Relaxed structures: IrSn4

In IrSn4, every Ir atom was replaced by Ga, Pt or Au. Each began in the structure of IrSn4, and the atoms and the lattice relaxed within its symmetry.

PtSn4 (Ccce), relaxed in PBEsol (VASP):
{"group": "Ccce", "origin": 2, "cell": {"a": 6.429, "b": 11.43, "c": 6.39}, "sites": [["Pt", "4b", 0, 0.25, 0.75], ["Sn", "16i", 0.1672, 0.1237, 0.0839]]}

AuSn4 (Ccce), held on the lattice of IrSn4, relaxed in PBEsol (VASP):
{"group": "Ccce", "origin": 2, "cell": {"a": 6.364, "b": 11.306, "c": 6.325}, "sites": [["Au", "4b", 0, 0.25, 0.75], ["Sn", "16i", 0.1596, 0.1177, 0.0842]]}
